Relaxed structures: Mg2Zn3S3Te2

Films of Mg2Zn3S3Te2 with (11-20) faces were cut to different thicknesses. Each has the bulk's composition, and bare surfaces. Indices refer to the conventional cell of the ordered crystal (R3m). The in-plane lattice was held at the bulk's, and all atoms relaxed.

The (11-20) surface of Mg2Zn3S3Te2 (R3m), 4.1 Å film, relaxed in HSE06:
20
Lattice="16.8833 0.004 0 -1.0101 7.075 0 0 0 15.0468" pbc="T T F"
Te 5.497 2.012 6.08
Te 12.226 2.922 6.063
S 9.046 0.041 6.504
S 15.103 5.674 6.52
S 1.898 3.817 6.61
Mg 9.808 2.194 7.1
Mg -0.422 3.843 7.145
Zn 6.889 0.146 7.217
Zn 3.16 1.999 7.184
Zn 13.035 5.081 7.245
Zn 13.54 1.543 7.802
Zn 6.384 3.683 7.829
Mg 0.083 0.305 7.902
Zn 2.655 5.537 7.863
Mg 9.303 5.732 7.947
S 2.403 0.279 8.437
S 15.608 2.137 8.527
S 8.541 3.578 8.542
Te 4.992 5.55 8.967
Te 11.721 6.46 8.984

The (11-20) surface of Mg2Zn3S3Te2 (R3m), 4.1 Å film, relaxed in PBEsol:
20
Lattice="16.7226 0.0001 0 -1.0021 7.0192 0 0 0 15.0468" pbc="T T F"
Te 5.45 1.98 6.096
Te 12.106 2.938 6.075
S 8.95 0.008 6.45
S 14.94 5.662 6.473
S 1.895 3.758 6.605
Mg 9.717 2.139 7.139
Zn 6.83 0.119 7.21
Zn 3.14 1.957 7.203
Mg -0.427 3.848 7.165
Zn 12.906 5.083 7.248
Zn 13.407 1.574 7.799
Zn 6.329 3.629 7.836
Zn 2.639 5.467 7.843
Mg 0.074 0.339 7.881
Mg 9.216 5.649 7.908
S 2.396 0.248 8.442
S 15.441 2.152 8.574
S 8.449 3.517 8.597
Te 4.949 5.49 8.95
Te 11.605 6.447 8.972

The (11-20) surface of Mg2Zn3S3Te2 (R3m), 4.1 Å film, relaxed in r2SCAN:
20
Lattice="16.8321 0.0041 0 -1.007 7.0533 0 0 0 15.0468" pbc="T T F"
Te 5.483 1.996 6.085
Te 12.192 2.924 6.071
S 9.007 0.016 6.495
S 15.047 5.678 6.512
S 1.903 3.804 6.622
Mg 9.776 2.166 7.104
Mg -0.422 3.852 7.147
Zn 6.867 0.133 7.218
Zn 3.16 1.996 7.189
Zn 12.996 5.079 7.244
Zn 13.499 1.552 7.803
Zn 6.363 3.66 7.829
Mg 0.081 0.326 7.899
Zn 2.657 5.522 7.858
Mg 9.273 5.692 7.943
S 2.407 0.278 8.424
S 15.55 2.152 8.535
S 8.504 3.543 8.552
Te 4.98 5.523 8.962
Te 11.688 6.451 8.976

The (11-20) surface of Mg2Zn3S3Te2 (R3m), 6.1 Å film, relaxed in HSE06:
30
Lattice="16.8833 0.004 0 -1.0101 7.075 0 0 0 17.0936" pbc="T T F"
Te 12.425 2.787 6.142
Te 5.521 2.172 6.169
S 9.154 0.04 6.475
S 15.269 5.813 6.5
S 1.911 3.872 6.589
Zn 6.929 0.144 6.815
Mg 9.828 2.291 6.813
Mg -0.446 3.772 6.847
Zn 13.147 5.139 6.846
Zn 3.077 1.954 7.013
S 2.39 0.321 8.547
Zn 13.297 1.981 8.547
S 15.675 2.219 8.547
Zn 6.276 3.148 8.547
S 8.653 3.545 8.547
Zn 2.37 5.109 8.547
Te 5.011 5.51 8.547
Mg 8.844 6.028 8.547
Te 11.677 6.456 8.547
Mg 15.757 7.061 8.547
Zn 3.077 1.954 10.08
Mg -0.446 3.772 10.247
Zn 13.147 5.139 10.248
Zn 6.929 0.144 10.278
Mg 9.828 2.291 10.281
S 1.911 3.872 10.505
S 9.154 0.04 10.619
S 15.269 5.813 10.594
Te 5.521 2.172 10.925
Te 12.425 2.787 10.952

The (11-20) surface of Mg2Zn3S3Te2 (R3m), 6.1 Å film, relaxed in PBEsol:
30
Lattice="16.7226 0.0001 0 -1.0021 7.0192 0 0 0 17.0936" pbc="T T F"
Te 5.466 2.164 6.19
Te 12.337 2.757 6.158
S 9.055 0.022 6.453
S 15.115 5.779 6.482
S 1.92 3.847 6.597
Mg 9.737 2.269 6.822
Zn 6.863 0.164 6.864
Mg -0.444 3.741 6.855
Zn 13.031 5.085 6.898
Zn 3.058 1.945 7.068
S 2.38 0.295 8.547
Zn 13.158 1.971 8.547
S 15.509 2.186 8.547
Zn 6.204 3.107 8.547
S 8.545 3.512 8.547
Zn 2.343 5.059 8.547
Te 4.96 5.457 8.547
Mg 8.717 5.984 8.547
Te 11.552 6.412 8.547
Mg 15.597 6.987 8.547
Zn 3.058 1.945 10.026
Zn 6.863 0.164 10.23
Mg -0.444 3.741 10.239
Zn 13.031 5.085 10.195
Mg 9.737 2.269 10.272
S 1.92 3.847 10.497
S 9.055 0.022 10.641
S 15.115 5.779 10.612
Te 5.466 2.164 10.904
Te 12.337 2.757 10.936

The (11-20) surface of Mg2Zn3S3Te2 (R3m), 6.1 Å film, relaxed in r2SCAN:
30
Lattice="16.8321 0.0041 0 -1.007 7.0533 0 0 0 17.0936" pbc="T T F"
Te 12.395 2.786 6.149
Te 5.505 2.158 6.178
S 9.115 0.033 6.474
S 15.22 5.802 6.499
S 1.915 3.858 6.597
Zn 6.909 0.149 6.845
Mg 9.791 2.287 6.805
Mg -0.447 3.756 6.841
Zn 13.119 5.12 6.873
Zn 3.078 1.956 7.042
S 2.393 0.313 8.547
Zn 13.251 1.981 8.547
S 15.619 2.213 8.547
Zn 6.249 3.131 8.547
S 8.613 3.528 8.547
Zn 2.36 5.09 8.547
Te 4.989 5.487 8.547
Mg 8.814 6.005 8.547
Te 11.643 6.44 8.547
Mg 15.713 7.045 8.547
Zn 3.078 1.956 10.051
Zn 6.909 0.149 10.249
Zn 13.119 5.12 10.221
Mg 9.791 2.287 10.288
Mg -0.447 3.756 10.253
S 1.915 3.858 10.496
S 9.115 0.033 10.619
S 15.22 5.802 10.594
Te 5.505 2.158 10.916
Te 12.395 2.786 10.945

The (11-20) surface of Mg2Zn3S3Te2 (R3m), 8.2 Å film, relaxed in HSE06:
40
Lattice="16.8833 0.004 0 -1.0101 7.075 0 0 0 19.1405" pbc="T T F"
Te 5.464 2.123 6.039
Te 12.466 2.804 5.999
S 9.147 0.104 6.5
S 15.274 5.782 6.501
S 1.953 3.867 6.667
Zn 6.929 0.218 6.895
Mg 9.954 2.295 6.93
Zn 13.166 5.09 6.915
Mg -0.392 3.802 6.983
Zn 3.121 1.957 7.154
Zn 13.371 1.933 8.327
Zn 6.314 3.24 8.266
S 8.658 3.581 8.523
Zn 2.408 5.175 8.523
Mg 8.887 6.041 8.478
Mg 15.774 7.067 8.474
S 2.38 0.325 8.621
S 15.71 2.214 8.61
Te 5.049 5.552 8.612
Te 11.709 6.445 8.586
Te 5.554 2.015 10.528
S 1.875 3.862 10.52
S 15.205 5.752 10.53
S 9.163 0.043 10.617
Zn 2.913 1.637 10.618
Te 12.214 2.907 10.555
Mg 9.393 2.503 10.663
Mg 16.279 3.529 10.667
Zn 12.866 5.47 10.814
Zn 5.809 6.778 10.874
Zn 2.616 5.494 11.987
Mg 0.113 0.264 12.158
Zn 13.671 1.553 12.226
Zn 6.424 3.756 12.245
Mg 9.449 5.832 12.211
S 2.458 0.329 12.474
S 15.779 2.244 12.639
S 8.642 3.641 12.641
Te 4.959 5.661 13.102
Te 11.961 6.341 13.141

The (11-20) surface of Mg2Zn3S3Te2 (R3m), 8.2 Å film, relaxed in PBEsol:
40
Lattice="16.7226 0.0001 0 -1.0021 7.0192 0 0 0 19.1405" pbc="T T F"
Te 12.391 2.774 6.022
Te 5.403 2.111 6.067
S 9.046 0.09 6.475
S 15.116 5.751 6.477
S 1.961 3.844 6.695
Zn 6.864 0.241 6.948
Mg 9.89 2.257 6.971
Mg -0.391 3.784 7.016
Zn 13.05 5.039 6.969
Zn 3.104 1.95 7.215
Zn 13.232 1.922 8.347
Zn 6.241 3.199 8.279
S 8.555 3.541 8.531
Zn 2.388 5.13 8.549
Mg 8.764 5.989 8.471
Mg 15.616 7.005 8.465
S 2.372 0.309 8.635
S 15.543 2.189 8.634
Te 5.002 5.504 8.624
Te 11.586 6.396 8.596
Te 5.503 1.994 10.516
Te 12.087 2.887 10.544
S 1.871 3.818 10.506
S 15.042 5.699 10.507
S 9.056 0.032 10.609
Zn 2.889 1.62 10.592
Mg 9.265 2.479 10.669
Mg 16.118 3.495 10.676
Zn 12.731 5.432 10.794
Zn 5.74 6.709 10.861
Zn 2.603 5.459 11.925
Mg 0.11 0.274 12.125
Zn 13.551 1.529 12.172
Zn 6.363 3.75 12.193
Mg 9.389 5.767 12.17
S 2.463 0.334 12.445
S 15.617 2.241 12.664
S 8.545 3.6 12.665
Te 4.902 5.62 13.074
Te 11.89 6.284 13.119

The (11-20) surface of Mg2Zn3S3Te2 (R3m), 8.2 Å film, relaxed in r2SCAN:
40
Lattice="16.8321 0.0041 0 -1.007 7.0533 0 0 0 19.1405" pbc="T T F"
Te 12.444 2.8 6.011
Te 5.447 2.111 6.053
S 9.107 0.096 6.499
S 15.224 5.773 6.499
S 1.958 3.855 6.687
Zn 6.908 0.224 6.922
Mg 9.921 2.287 6.922
Zn 13.138 5.072 6.936
Mg -0.393 3.79 6.979
Zn 3.122 1.959 7.181
Zn 13.326 1.935 8.339
Zn 6.287 3.218 8.278
S 8.62 3.561 8.522
Zn 2.401 5.158 8.537
Mg 8.855 6.017 8.479
Mg 15.728 7.051 8.475
S 2.382 0.321 8.621
S 15.655 2.212 8.614
Te 5.03 5.528 8.611
Te 11.676 6.429 8.581
Te 5.534 2.002 10.529
S 1.878 3.848 10.519
S 15.152 5.739 10.527
S 9.124 0.035 10.619
Zn 2.905 1.632 10.603
Te 12.179 2.902 10.559
Mg 9.359 2.49 10.661
Mg 16.231 3.525 10.666
Zn 12.822 5.461 10.802
Zn 5.784 6.745 10.863
Zn 2.619 5.486 11.959
Mg 0.111 0.263 12.161
Zn 13.641 1.546 12.204
Zn 6.404 3.751 12.218
Mg 9.418 5.814 12.218
S 2.461 0.329 12.453
S 15.728 2.247 12.642
S 8.603 3.623 12.641
Te 4.943 5.638 13.088
Te 11.94 6.326 13.129
